Relaxed structures: AgSnF6

One point defect at a time was put into AgSnF6: F vacancy (site 3 of 3); F interstitial. The perfect cell has 32 atoms. Its lattice was held, and the atoms relaxed.

A neutral F vacancy (site 3 of 3) in AgSnF6 (P-1), 32-atom cell, relaxed in r2SCAN:
31
Lattice="-5.2513 -2.6651 -5.0233 -0.2565 6.3737 -5.035 7.8371 -4.549 0.0564" pbc="T T T"
F -4.787 2.029 -8.724
F 0.671 -0.817 -8.638
F -1.824 0.482 -8.641
Sn -0.211 0.532 -7.473
Sn 4.9 0.225 -7.332
F -3.758 0.546 -6.491
F 1.476 0.575 -6.4
F 1.5 3.641 -6.39
F 1.576 -2.679 -6.339
F 3.97 -1.078 -6.299
F -0.928 -0.807 -6.257
F 4.253 1.742 -6.262
F -1.11 1.894 -6.316
Ag -0.112 -2.725 -4.98
Ag -2.793 1.711 -4.98
Ag 2.443 1.865 -5.003
Ag 2.616 -7.076 -4.936
F 4.201 -5.42 -3.806
F 0.648 1.872 -3.77
F 0.927 -1.361 -3.708
F 0.784 -4.456 -3.581
F -1.869 -2.85 -3.63
F 3.374 -2.75 -3.601
F 6.015 -1.48 -3.588
F 3.291 0.048 -3.588
Sn 2.509 -1.343 -2.481
Sn 7.678 -1.335 -2.505
F -0.939 -1.3 -1.616
F 7.026 -2.806 -1.363
F 4.121 -1.359 -1.289
F 1.685 0.056 -1.335

A neutral F vacancy (site 3 of 3) in AgSnF6 (P-1), 32-atom cell, relaxed in PBEsol:
31
Lattice="-5.3267 -2.8489 -4.8986 -0.1858 6.6715 -4.9124 7.9769 -4.7421 -0.0374" pbc="T T T"
F 0.839 -0.77 -8.522
F -1.757 0.389 -8.492
F -4.897 2.026 -8.534
Sn 5.012 0.254 -7.263
Sn -0.13 0.515 -7.334
F 4.148 -1.121 -6.252
F -3.758 0.603 -6.303
F 1.738 3.798 -6.258
F 1.648 -2.941 -6.214
F -0.776 -0.913 -6.172
F 1.55 0.623 -6.239
F 4.336 1.749 -6.159
F -1.09 1.83 -6.147
Ag 2.694 -7.498 -4.935
Ag -0.078 -2.873 -4.892
Ag 5.18 -2.901 -4.916
Ag 2.549 1.932 -4.907
F 4.089 -5.784 -3.802
F 0.992 -1.527 -3.657
F 0.773 2.056 -3.697
F -1.903 -2.871 -3.611
F 3.542 -2.823 -3.582
F 6.19 -1.584 -3.602
F 3.307 -0.004 -3.582
F 0.683 -4.671 -3.514
Sn 2.605 -1.435 -2.463
Sn 7.867 -1.38 -2.523
F -1.028 -1.259 -1.627
F 7.291 -2.902 -1.402
F 4.23 -1.35 -1.283
F 1.7 -0.063 -1.32

A neutral F interstitial in AgSnF6 (P-1), 32-atom cell, relaxed in r2SCAN:
33
Lattice="-5.2513 -2.6651 -5.0233 -0.2565 6.3737 -5.035 7.8371 -4.549 0.0564" pbc="T T T"
Ag 2.343 -0.813 -9.942
F -1.886 0.177 -8.653
F 0.19 1.566 -8.681
F -4.629 1.991 -8.508
F 0.813 -1.014 -8.447
Sn -2.839 5.045 -7.51
Sn -0.187 0.258 -7.26
F 1.553 1.645 -6.798
F -1.363 -1.156 -6.587
F 4.217 -0.876 -6.351
F -3.821 0.494 -6.277
F -1.223 1.7 -6.323
F -1.278 5.066 -6.268
F 1.636 -2.791 -6.168
F 4.179 1.918 -6.246
F 1.729 4.118 -5.974
F 0.792 -0.308 -5.66
Ag 2.437 2.045 -5.138
Ag 5.006 -2.714 -4.903
Ag -0.045 -2.644 -4.93
F 0.767 1.95 -3.878
F 3.123 0.044 -3.832
F -1.739 -2.696 -3.679
F 6.119 -1.376 -3.67
F 3.646 -5.87 -3.607
F -1.833 0.05 -3.599
F 3.446 -2.639 -3.455
F 0.876 -1.679 -3.336
Sn -0.12 3.162 -2.519
Sn 2.571 -1.142 -2.424
F 6.971 -2.863 -1.471
F 1.528 0.257 -1.452
F 4.298 -1.113 -1.402

A neutral F interstitial in AgSnF6 (P-1), 32-atom cell, relaxed in PBEsol:
33
Lattice="-5.3267 -2.8489 -4.8986 -0.1858 6.6715 -4.9124 7.9769 -4.7421 -0.0374" pbc="T T T"
Ag 2.468 -0.896 -9.796
F -1.833 0.064 -8.468
F 0.178 1.584 -8.516
F 0.87 -1.019 -8.406
F -4.738 2.007 -8.328
Sn 5.146 0.499 -7.354
Sn -0.116 0.215 -7.129
F 1.531 1.766 -6.664
F -1.25 -1.205 -6.378
F 4.49 -0.951 -6.26
F 4.233 1.885 -6.157
F 1.677 -3.034 -6.071
F -3.837 0.529 -6.106
F -1.174 1.626 -6.13
F -1.226 5.367 -6.117
F 1.035 -0.388 -5.669
Ag 2.51 2.131 -5.055
Ag 5.17 -2.86 -4.879
Ag -0.011 -2.768 -4.865
F 3.134 0.088 -3.753
F 0.846 2.116 -3.815
F 6.281 -1.483 -3.696
F 3.681 -6.259 -3.589
F -1.712 -2.737 -3.62
F 3.576 -2.649 -3.497
F -2.001 0.035 -3.492
F 0.936 -1.776 -3.313
Sn -0.085 3.326 -2.457
Sn 2.645 -1.21 -2.419
F 7.237 -2.963 -1.533
F 4.39 -1.067 -1.423
F 1.591 0.151 -1.371
F 2.156 -2.41 -0.966
